Relaxed structures: Ba2Cu3O4Br2

In Ba2Cu3O4Br2, one Cu atom in 9 (site 1 of 2) was replaced by Ga or Sb. All runs used one cell of 33 atoms, in which the atoms and the lattice relaxed.

Ba2Cu3O4Br2 (Fmmm), spin-polarized, relaxed in PBEsol:
{"group": "Fmmm", "cell": {"a": 7.767, "b": 7.772, "c": 14.676}, "sites": [["Ba", "8i", 0, 0, 0.369], ["Br", "8f", 0.25, 0.25, 0.25], ["Cu", "4a", 0, 0, 0], ["Cu", "8e", 0.25, 0.25, 0], ["O", "8g", 0.244, 0, 0], ["O", "8h", 0, 0.2439, 0]]}

Ga substituting for Cu (site 1 of 2) in Ba2Cu3O4Br2 (Fmmm), 1 in 9, spin-polarized, relaxed in PBEsol:
{"group": "Fmmm", "cell": {"a": 7.81, "b": 14.541, "c": 23.468}, "sites": [["Ba", "8h", 0, 0.1303, 0.5], ["Ba", "16m", 0, 0.1306, 0.168], ["Br", "8f", 0.25, 0.25, 0.25], ["Br", "16j", 0.25, 0.25, 0.0828], ["Cu", "8d", 0.25, 0, 0.25], ["Cu", "8i", 0, 0, 0.3332], ["Cu", "16n", 0.2481, 0, 0.4155], ["Ga", "4a", 0, 0, 0], ["O", "8g", 0.2411, 0, 0], ["O", "8i", 0, 0, 0.0803], ["O", "8i", 0, 0, 0.2516], ["O", "8i", 0, 0, 0.4151], ["O", "16n", 0.2459, 0, 0.3325]]}

Ga substituting for Cu (site 1 of 2) in Ba2Cu3O4Br2 (Fmmm), 1 in 9, spin-polarized, relaxed in r2SCAN:
{"group": "Fmmm", "cell": {"a": 7.855, "b": 14.843, "c": 23.555}, "sites": [["Ba", "8h", 0, 0.1294, 0.5], ["Ba", "16m", 0, 0.1292, 0.1682], ["Br", "8f", 0.25, 0.25, 0.25], ["Br", "16j", 0.25, 0.25, 0.0829], ["Cu", "8d", 0.25, 0, 0.25], ["Cu", "8i", 0, 0, 0.3332], ["Cu", "16n", 0.2476, 0, 0.4154], ["Ga", "4a", 0, 0, 0], ["O", "8g", 0.239, 0, 0], ["O", "8i", 0, 0, 0.0797], ["O", "8i", 0, 0, 0.2512], ["O", "8i", 0, 0, 0.4159], ["O", "16n", 0.247, 0, 0.3328]]}

Sb substituting for Cu (site 1 of 2) in Ba2Cu3O4Br2 (Fmmm), 1 in 9, spin-polarized, relaxed in PBEsol:
{"group": "Fmm2", "cell": {"a": 7.811, "b": 23.452, "c": 14.557}, "sites": [["Ba", "4a", 0, 0, 0.3708], ["Ba", "4a", 0, 0, 0.634], ["Ba", "8c", 0, 0.1667, 0.1335], ["Ba", "8c", 0, 0.1705, 0.8727], ["Br", "8b", 0.25, 0.25, 0.25], ["Br", "16e", 0.2492, 0.0839, 0.7536], ["Cu", "8b", 0.25, 0.25, 0.0069], ["Cu", "8c", 0, 0.1663, 0.5059], ["Cu", "16e", 0.2492, 0.084, 0.5047], ["O", "8c", 0, 0.0803, 0.9938], ["O", "8c", 0, 0.0844, 0.5072], ["O", "8c", 0, 0.248, 0.505], ["O", "8d", 0.2392, 0, 0.9953], ["O", "16e", 0.2457, 0.1673, 0.5057], ["Sb", "4a", 0, 0, 0.9315]]}

Sb substituting for Cu (site 1 of 2) in Ba2Cu3O4Br2 (Fmmm), 1 in 9, spin-polarized, relaxed in r2SCAN:
{"group": "Fmm2", "cell": {"a": 7.857, "b": 23.545, "c": 14.881}, "sites": [["Ba", "4a", 0, 0, 0.3719], ["Ba", "4a", 0, 0, 0.6337], ["Ba", "8c", 0, 0.1674, 0.132], ["Ba", "8c", 0, 0.1702, 0.8739], ["Br", "8b", 0.25, 0.25, 0.2509], ["Br", "16e", 0.2496, 0.0842, 0.2526], ["Cu", "8b", 0.25, 0.25, 0.0057], ["Cu", "8c", 0, 0.1664, 0.5053], ["Cu", "16e", 0.2483, 0.0842, 0.5049], ["O", "8c", 0, 0.0796, 0.9955], ["O", "8c", 0, 0.0837, 0.5067], ["O", "8c", 0, 0.2486, 0.5044], ["O", "8d", 0.2377, 0, 0.9963], ["O", "16e", 0.247, 0.167, 0.5051], ["Sb", "4a", 0, 0, 0.9357]]}
